Relaxed structures: YScIn2N4

In YScIn2N4, one N atom in 16 (next to 4 In, 1 Sc and 1 Y) was replaced by O or P. All runs used one cell of 32 atoms, in which the atoms and the lattice relaxed.

O substituting for N (next to 4 In, 1 Sc and 1 Y) in YScIn2N4 (Cmmm), 1 in 16, relaxed in r2SCAN:
{"group": "Imm2", "cell": {"a": 6.647, "b": 13.292, "c": 9.376}, "sites": [["In", "8e", 0.2438, 0.1285, 0.2496], ["In", "8e", 0.249, 0.1245, 0.7504], ["N", "2a", 0, 0, 0.2434], ["N", "2a", 0, 0, 0.7565], ["N", "2b", 0, 0.5, 0.2436], ["N", "4d", 0, 0.2506, 0.7563], ["N", "4d", 0, 0.2527, 0.2436], ["N", "8e", 0.2377, 0.3758, 0.9969], ["N", "8e", 0.2405, 0.1246, 0.0027], ["O", "2b", 0, 0.5, 0.7547], ["Sc", "2a", 0, 0, 0.0015], ["Sc", "2b", 0, 0.5, 0.0051], ["Sc", "4d", 0, 0.2516, 0.999], ["Y", "2a", 0, 0, 0.4987], ["Y", "2b", 0, 0.5, 0.4978], ["Y", "4d", 0, 0.2505, 0.5011]]}

O substituting for N (next to 4 In, 1 Sc and 1 Y) in YScIn2N4 (Cmmm), 1 in 16, relaxed in PBEsol:
{"group": "Imm2", "cell": {"a": 6.612, "b": 13.224, "c": 9.344}, "sites": [["In", "8e", 0.2439, 0.1284, 0.2497], ["In", "8e", 0.2489, 0.1245, 0.7504], ["N", "2a", 0, 0, 0.2433], ["N", "2a", 0, 0, 0.7566], ["N", "2b", 0, 0.5, 0.2435], ["N", "4d", 0, 0.2506, 0.7565], ["N", "4d", 0, 0.2528, 0.2435], ["N", "8e", 0.2374, 0.3758, 0.997], ["N", "8e", 0.2402, 0.1246, 0.0026], ["O", "2b", 0, 0.5, 0.7547], ["Sc", "2a", 0, 0, 0.0013], ["Sc", "2b", 0, 0.5, 0.0054], ["Sc", "4d", 0, 0.2514, 0.9992], ["Y", "2a", 0, 0, 0.4987], ["Y", "2b", 0, 0.5, 0.4975], ["Y", "4d", 0, 0.2505, 0.501]]}

O substituting for N (next to 4 In, 1 Sc and 1 Y) in YScIn2N4 (Cmmm), 1 in 16, relaxed in HSE06:
{"group": "Imm2", "cell": {"a": 6.628, "b": 13.255, "c": 9.338}, "sites": [["In", "8e", 0.2435, 0.1288, 0.2497], ["In", "8e", 0.249, 0.1244, 0.7504], ["N", "2a", 0, 0, 0.2435], ["N", "2a", 0, 0, 0.7563], ["N", "2b", 0, 0.5, 0.2438], ["N", "4d", 0, 0.2506, 0.7562], ["N", "4d", 0, 0.2526, 0.2438], ["N", "8e", 0.2377, 0.3758, 0.9969], ["N", "8e", 0.2404, 0.1246, 0.0026], ["O", "2b", 0, 0.5, 0.7548], ["Sc", "2a", 0, 0, 0.0015], ["Sc", "2b", 0, 0.5, 0.0046], ["Sc", "4d", 0, 0.2515, 0.999], ["Y", "2a", 0, 0, 0.4986], ["Y", "2b", 0, 0.5, 0.498], ["Y", "4d", 0, 0.2505, 0.5012]]}

P substituting for N (next to 4 In, 1 Sc and 1 Y) in YScIn2N4 (Cmmm), 1 in 16, relaxed in r2SCAN:
{"group": "Imm2", "cell": {"a": 6.675, "b": 13.341, "c": 9.624}, "sites": [["In", "8e", 0.2355, 0.1319, 0.2397], ["In", "8e", 0.2428, 0.1254, 0.7507], ["N", "2a", 0, 0, 0.2417], ["N", "2a", 0, 0, 0.7581], ["N", "2b", 0, 0.5, 0.2488], ["N", "4d", 0, 0.2489, 0.2469], ["N", "4d", 0, 0.2511, 0.7576], ["N", "8e", 0.2378, 0.1263, 0.9943], ["N", "8e", 0.2408, 0.374, 0.0117], ["P", "2b", 0, 0.5, 0.765], ["Sc", "2a", 0, 0, 0.9959], ["Sc", "2b", 0, 0.5, 0.0285], ["Sc", "4d", 0, 0.255, 0.9924], ["Y", "2a", 0, 0, 0.4955], ["Y", "2b", 0, 0.5, 0.4839], ["Y", "4d", 0, 0.2494, 0.5018]]}

P substituting for N (next to 4 In, 1 Sc and 1 Y) in YScIn2N4 (Cmmm), 1 in 16, relaxed in PBEsol:
{"group": "Imm2", "cell": {"a": 6.638, "b": 13.276, "c": 9.591}, "sites": [["In", "8e", 0.2356, 0.1323, 0.2398], ["In", "8e", 0.243, 0.1252, 0.7506], ["N", "2a", 0, 0, 0.2415], ["N", "2a", 0, 0, 0.7581], ["N", "2b", 0, 0.5, 0.2495], ["N", "4d", 0, 0.2498, 0.2467], ["N", "4d", 0, 0.2513, 0.7576], ["N", "8e", 0.2377, 0.1262, 0.9946], ["N", "8e", 0.2405, 0.3742, 0.0109], ["P", "2b", 0, 0.5, 0.7664], ["Sc", "2a", 0, 0, 0.9962], ["Sc", "2b", 0, 0.5, 0.0296], ["Sc", "4d", 0, 0.2548, 0.9921], ["Y", "2a", 0, 0, 0.4945], ["Y", "2b", 0, 0.5, 0.4846], ["Y", "4d", 0, 0.2494, 0.5018]]}

P substituting for N (next to 4 In, 1 Sc and 1 Y) in YScIn2N4 (Cmmm), 1 in 16, relaxed in HSE06:
{"group": "Imm2", "cell": {"a": 6.66, "b": 13.295, "c": 9.58}, "sites": [["In", "8e", 0.2352, 0.1316, 0.2392], ["In", "8e", 0.2424, 0.1254, 0.7506], ["N", "2a", 0, 0, 0.2417], ["N", "2a", 0, 0, 0.7581], ["N", "2b", 0, 0.5, 0.2492], ["N", "4d", 0, 0.2484, 0.2471], ["N", "4d", 0, 0.2515, 0.7574], ["N", "8e", 0.2379, 0.1263, 0.9941], ["N", "8e", 0.241, 0.374, 0.0119], ["P", "2b", 0, 0.5, 0.7652], ["Sc", "2a", 0, 0, 0.9958], ["Sc", "2b", 0, 0.5, 0.0287], ["Sc", "4d", 0, 0.2551, 0.9925], ["Y", "2a", 0, 0, 0.4958], ["Y", "2b", 0, 0.5, 0.4841], ["Y", "4d", 0, 0.2493, 0.5017]]}
